Relaxed structures: SiGe

Films of SiGe were cut with (001), (010), (100) or (110) faces. Hydrogen caps every broken bond. Indices refer to the conventional cell of the ordered crystal (C2/c). On the cubic axes of the simpler crystal in which Si and Ge aren't told apart, (001) is of the type {100}, (010) is of the type {110}, (100) is of the type {111} and (110) is of the type {210}. The in-plane lattice was held at the bulk's, and all atoms relaxed.

The (001) surface of SiGe (C2/c), 11.1 Å film, hydrogen-capped, relaxed in PBEsol:
24
Lattice="5.5435 0 0 -0.0001 5.5435 0 0 0 24.5" pbc="T T F"
H 1.548 1.45 6.483
H 2.464 2.736 6.491
H 4.252 4.355 6.482
H 5.519 5.261 6.574
Si 0.745 0.648 7.449
Ge 3.395 3.509 7.428
Ge 4.835 2.04 8.742
Si 2.094 4.902 8.845
Si 3.479 0.681 10.192
Ge 0.674 3.494 10.161
Ge 2.107 2.092 11.56
Si 4.815 4.848 11.557
Ge 0.654 0.69 12.94
Si 3.49 3.478 12.943
Si 4.825 2.102 14.308
Ge 2.087 4.832 14.339
Si 0.667 3.425 15.655
Ge 3.469 0.743 15.758
Si 2.016 2.135 17.051
Ge 4.909 4.817 17.072
H 2.785 3.066 17.926
H 0.297 0.047 18.009
H 1.213 1.332 18.017
H 4.053 3.971 18.018

The (010) surface of SiGe (C2/c), 11.8 Å film, hydrogen-capped, relaxed in PBEsol:
32
Lattice="6.7924 -0.0001 0 -2.2613 6.3978 0 0 0 25.4049" pbc="T T F"
H 1.302 1.558 6.616
H 4.396 1.775 6.564
H 3.531 4.623 6.564
H -0.167 4.839 6.616
Ge 5.134 1.211 7.806
Ge 2.793 5.186 7.806
Si 0.581 2.026 7.856
Si 0.554 4.372 7.856
Si 1.691 1.175 9.742
Si -0.556 5.222 9.742
Ge 3.951 1.975 9.795
Ge 3.976 4.423 9.795
Ge 0.549 1.974 11.693
Ge 0.586 4.423 11.693
Si 5.079 1.177 11.751
Si 2.849 5.221 11.751
Ge 1.716 1.225 13.712
Si 3.979 2.022 13.654
Si 3.948 4.376 13.654
Ge -0.581 5.173 13.712
Ge 5.107 1.224 15.61
Ge 2.82 5.173 15.61
Si 0.575 2.023 15.663
Si 0.56 4.374 15.663
Si 1.684 1.173 17.549
Si -0.549 5.225 17.549
Ge 3.924 1.987 17.599
Ge 4.003 4.41 17.599
H 4.662 1.424 18.841
H 0.964 1.64 18.788
H 0.171 4.757 18.788
H 3.266 4.974 18.841

The (100) surface of SiGe (C2/c), 9.6 Å film, hydrogen-capped, relaxed in PBEsol:
32
Lattice="7.8397 0 0 0 6.7857 0 0 0 23.3731" pbc="T T F"
H 0.977 1.69 6.557
H 4.904 1.703 6.631
H 2.942 5.083 6.557
H 6.855 5.096 6.631
Ge 0.95 1.714 8.108
Si 4.929 1.681 8.139
Ge 2.97 5.107 8.108
Si 6.83 5.074 8.139
Ge 2.969 2.811 8.916
Si 6.831 2.845 8.873
Ge 0.951 6.203 8.916
Si 4.928 6.238 8.873
Si 2.91 2.811 11.307
Ge 6.89 2.847 11.264
Si 1.01 6.204 11.307
Ge 4.87 6.239 11.264
Ge 6.89 0.548 12.109
Si 2.91 0.584 12.066
Ge 4.87 3.941 12.109
Si 1.01 3.976 12.066
Si 6.831 0.55 14.5
Ge 2.969 0.584 14.457
Si 4.928 3.942 14.5
Ge 0.951 3.977 14.457
Si 4.929 1.713 15.234
Si 6.83 5.106 15.234
Ge 0.95 1.68 15.265
Ge 2.97 5.073 15.265
H 4.904 1.691 16.742
H 6.855 5.084 16.742
H 0.977 1.704 16.816
H 2.942 5.097 16.816

The (110) surface of SiGe (C2/c), 9.9 Å film, hydrogen-capped, relaxed in PBEsol:
24
Lattice="6.7857 0.0002 0 -2.2612 5.0614 0 0 0 24.7636" pbc="T T F"
H 2.528 2.088 6.77
H 3.523 4.37 6.908
H -0.181 4.675 7.198
Ge 2.759 3.297 7.707
H 6.243 1.143 7.85
Ge 0.559 4.055 8.41
Si -0.579 2.058 9.048
Si 3.969 2.503 9.603
Si 2.822 0.55 10.218
Si 0.59 1.025 10.803
Ge 3.975 4.068 11.418
Ge 1.678 4.596 12.074
Ge 0.587 2.496 12.69
Ge 5.076 3.025 13.345
Si 3.936 1.006 13.961
Si 1.704 1.48 14.545
Si -1.704 4.589 15.16
Si 2.844 5.034 15.716
Ge 1.706 3.037 16.354
H 5.068 0.887 16.914
Ge -0.494 3.795 17.056
H 2.446 2.417 17.566
H 5.528 2.722 17.855
H -0.263 5.004 17.993
